Computed properties of Al2B5N4P3 (Imm2)

The starting structure is that of BN (F-43m), with 3/7 of the N replaced by P and 2/7 of the B replaced by Al in one ordered arrangement.

We optimised the atoms and lattice with plane-wave r2SCAN in VASP, keeping the symmetry. For comparison we relaxed it with the machine-learned potential PET-OMAD-S.

Computing times, on virtual CPUs of a shared Intel Xeon server
Method | k-points | One run
r2SCAN (VASP) | 11×11×11 | 3.1 min on 8 CPUs
OFR2 (VASP) | 11×11×11 | 60 s on 16 CPUs
PET-OMAD-S | n/a | under 1 s on 1 CPU
One run is the wall time to compute the 14-atom cell from scratch, at fixed geometry with those k-points, plus any analysis of its bands, orbitals and charges, which differs between methods.

A machine-learned potential finds that this structure, once disturbed, distorts and gains at least 72 meV per atom. The formation energy's elemental references include orthorhombic P. The density of states is a broadened average over interpolated bands, and can be 20% or more from the value at the Fermi level itself.

Orthorhombic, Imm2 (No. 44), with a = 2.827 Å, b = 3.007 Å, c = 31.616 Å
B 2a (0, 0, 0.0028), 2a (0, 0, 0.8456), 2a (0, 0, 0.2913), 2a (0, 0, 0.7153), 2a (0, 0, 0.5576)
N 2b (0, 1/2, 0.4765), 2b (0, 1/2, 0.3184), 2b (0, 1/2, 0.1877), 2b (0, 1/2, 0.0301)
Al 2a (0, 0, 0.4405), 2a (0, 0, 0.1525)
P 2b (1/2, 0, 0.3835), 2b (1/2, 0, 0.2528), 2b (1/2, 0, 0.0954)

Property | r2SCAN | PET-OMAD-S
Formation energy (eV/atom) | −0.400 | −0.429
Volume per atom (Å³) | 9.60 | 9.55
Bulk modulus (GPa) | n/a | 194
Density of states within 0.4 eV of E_F (states/eV per atom) | 0.16 | n/a

It has no band gap in r2SCAN. The tight-binding model GFN1-xTB disagrees on the density of states within 0.4 eV of E_F, giving 0.30 states/eV per atom.

At 0 K, PET-OMAD-S finds no imaginary vibration in a supercell of 56 atoms.